Relaxed structures: WTiIr2O8

Films of WTiIr2O8 were cut with (001) or (010) faces. Each has the bulk's composition, and bare surfaces. Indices refer to the conventional cell of the ordered crystal (Immm). The in-plane lattice was held at the bulk's, and all atoms relaxed.

WTiIr2O8 (Immm), relaxed in PBE (CP2K):
{"group": "Immm", "cell": {"a": 6.173, "b": 6.509, "c": 6.575}, "sites": [["Ir", "4e", 0.2481, 0.5, 0.5], ["O", "4g", 0, 0.1997, 0], ["O", "4h", 0, 0.3005, 0.5], ["O", "8m", 0.2399, 0.5, 0.1932], ["Ti", "2c", 0, 0, 0.5], ["W", "2d", 0, 0.5, 0]]}

The (001) surface of WTiIr2O8 (Immm), 9.8 Å film, relaxed in PBEsol (our DFT code):
36
Lattice="6.1164 0 0 0 6.4533 0 0 0 22.0529" pbc="T T F"
O 1.558 0 6.592
O 4.558 0 6.592
W 3.058 0 7.646
Ti 0 0 7.734
O 0 1.959 7.721
O 3.058 1.965 7.678
O 0 4.494 7.721
O 3.058 4.488 7.678
Ir 1.516 3.227 7.78
Ir 4.601 3.227 7.78
O 1.586 0 9.05
O 4.53 0 9.05
O 1.498 3.227 9.76
O 4.618 3.227 9.76
Ir 1.549 0 11.026
Ir 4.568 0 11.026
O 0 1.28 11.026
O 3.058 1.279 11.026
W 0 3.227 11.026
Ti 3.058 3.227 11.026
O 0 5.173 11.026
O 3.058 5.174 11.026
O 1.498 3.227 12.293
O 4.618 3.227 12.293
O 1.586 0 13.003
O 4.53 0 13.003
Ti 0 0 14.319
O 0 1.959 14.332
Ir 1.516 3.227 14.273
Ir 4.601 3.227 14.273
O 0 4.494 14.332
W 3.058 0 14.407
O 3.058 1.965 14.375
O 3.058 4.488 14.375
O 1.558 0 15.461
O 4.558 0 15.461

The (001) surface of WTiIr2O8 (Immm), 9.8 Å film, relaxed in r2SCAN (our DFT code):
36
Lattice="6.1535 0 0 0 6.4621 0 0 0 22.0529" pbc="T T F"
O 1.581 0 6.575
O 4.573 0 6.575
W 3.077 0 7.593
O 0 1.95 7.75
O 3.077 1.952 7.693
O 0 4.512 7.75
O 3.077 4.51 7.693
Ti 0 0 7.811
Ir 1.523 3.231 7.794
Ir 4.631 3.231 7.794
O 1.579 0 9.033
O 4.575 0 9.033
O 1.508 3.231 9.761
O 4.645 3.231 9.761
Ir 1.559 0 11.026
Ir 4.595 0 11.026
O 0 1.292 11.026
O 3.077 1.288 11.026
W 0 3.231 11.026
Ti 3.077 3.231 11.026
O 0 5.17 11.026
O 3.077 5.174 11.026
O 1.508 3.231 12.292
O 4.645 3.231 12.292
O 1.579 0 13.02
O 4.575 0 13.02
Ti 0 0 14.242
O 0 1.95 14.303
Ir 1.523 3.231 14.259
Ir 4.631 3.231 14.259
O 0 4.512 14.303
O 3.077 1.952 14.36
O 3.077 4.51 14.36
W 3.077 0 14.46
O 1.581 0 15.478
O 4.573 0 15.478

The (001) surface of WTiIr2O8 (Immm), 9.8 Å film, relaxed in PBE (CP2K):
36
Lattice="6.1739 0 0 0 6.5095 0 0 0 22.0529" pbc="T T F"
O 1.594 0 6.561
O 4.58 0 6.561
W 3.087 0 7.614
Ti 0 0 7.723
O 0 1.977 7.676
O 3.087 1.975 7.661
O 0 4.532 7.676
O 3.087 4.534 7.661
Ir 1.529 3.255 7.752
Ir 4.645 3.255 7.752
O 1.597 0 9.029
O 4.577 0 9.029
O 1.499 3.255 9.758
O 4.675 3.255 9.758
Ir 1.564 0 11.026
Ir 4.61 0 11.026
O 0 1.299 11.026
O 3.087 1.291 11.026
W 0 3.255 11.026
Ti 3.087 3.255 11.026
O 0 5.211 11.026
O 3.087 5.219 11.026
O 1.499 3.255 12.295
O 4.675 3.255 12.295
O 1.597 0 13.024
O 4.577 0 13.024
Ti 0 0 14.33
Ir 1.529 3.255 14.301
Ir 4.645 3.255 14.301
W 3.087 0 14.439
O 0 1.977 14.377
O 3.087 1.975 14.392
O 0 4.532 14.377
O 3.087 4.534 14.392
O 1.594 0 15.492
O 4.58 0 15.492

The (010) surface of WTiIr2O8 (Immm), 9.7 Å film, relaxed in PBEsol (our DFT code):
36
Lattice="6.5186 0 0 0 6.1164 0 0 0 22.0259" pbc="T T F"
O 3.259 0 6.499
O 3.259 3.058 6.525
O 1.245 1.493 7.628
O 5.273 1.493 7.628
O 1.245 4.624 7.628
O 5.273 4.624 7.628
Ir 3.259 1.524 7.697
Ir 3.259 4.593 7.697
W 0 0 7.906
Ti 0 3.058 7.918
O 3.259 0 9.029
O 3.259 3.058 9.076
O 0 0 9.725
O 0 3.058 9.718
Ti 3.259 0 11.013
Ir 0 1.544 11.013
O 1.998 1.555 11.013
O 4.52 1.555 11.013
W 3.259 3.058 11.013
Ir 0 4.572 11.013
O 1.998 4.561 11.013
O 4.52 4.561 11.013
O 0 0 12.301
O 0 3.058 12.308
O 3.259 0 12.997
O 3.259 3.058 12.95
W 0 0 14.12
Ti 0 3.058 14.108
Ir 3.259 1.524 14.329
Ir 3.259 4.593 14.329
O 1.245 1.493 14.398
O 5.273 1.493 14.398
O 1.245 4.624 14.398
O 5.273 4.624 14.398
O 3.259 0 15.527
O 3.259 3.058 15.501

The (010) surface of WTiIr2O8 (Immm), 9.7 Å film, relaxed in r2SCAN (our DFT code):
36
Lattice="6.5332 0 0 0 6.1535 0 0 0 22.0259" pbc="T T F"
O 3.267 0 6.494
O 3.267 3.077 6.522
O 1.237 1.497 7.625
O 5.296 1.497 7.625
O 1.237 4.657 7.625
O 5.296 4.657 7.625
Ir 3.267 1.533 7.692
Ir 3.267 4.621 7.692
W 0 0 7.898
Ti 0 3.077 7.907
O 3.267 0 9.041
O 3.267 3.077 9.092
O 0 0 9.712
O 0 3.077 9.707
Ti 3.267 0 11.013
Ir 0 1.556 11.013
O 2.013 1.57 11.013
O 4.52 1.57 11.013
W 3.267 3.077 11.013
Ir 0 4.598 11.013
O 2.013 4.583 11.013
O 4.52 4.583 11.013
O 0 0 12.313
O 0 3.077 12.319
O 3.267 3.077 12.934
O 3.267 0 12.985
W 0 0 14.128
Ti 0 3.077 14.119
Ir 3.267 1.533 14.334
Ir 3.267 4.621 14.334
O 1.237 1.497 14.401
O 5.296 1.497 14.401
O 1.237 4.657 14.401
O 5.296 4.657 14.401
O 3.267 0 15.532
O 3.267 3.077 15.504

The (010) surface of WTiIr2O8 (Immm), 9.7 Å film, relaxed in PBE (CP2K):
36
Lattice="6.5733 0 0 0 6.1739 0 0 0 22.0259" pbc="T T F"
O 3.287 0 6.458
O 3.287 3.087 6.492
O 1.247 1.492 7.599
O 5.327 1.492 7.599
O 1.247 4.682 7.599
O 5.327 4.682 7.599
Ir 3.287 1.535 7.669
Ir 3.287 4.639 7.669
W 0 0 7.875
Ti 0 3.087 7.888
O 3.287 0 9.013
O 3.287 3.087 9.067
O 0 0 9.699
O 0 3.087 9.699
Ti 3.287 0 11.013
Ir 0 1.562 11.013
O 2.022 1.584 11.013
O 4.551 1.584 11.013
W 3.287 3.087 11.013
Ir 0 4.612 11.013
O 2.022 4.589 11.013
O 4.551 4.589 11.013
O 0 0 12.327
O 0 3.087 12.327
O 3.287 0 13.013
O 3.287 3.087 12.958
Ti 0 3.087 14.138
W 0 0 14.151
O 1.247 1.492 14.427
Ir 3.287 1.535 14.357
O 5.327 1.492 14.427
Ir 3.287 4.639 14.357
O 1.247 4.682 14.427
O 5.327 4.682 14.427
O 3.287 3.087 15.533
O 3.287 0 15.568
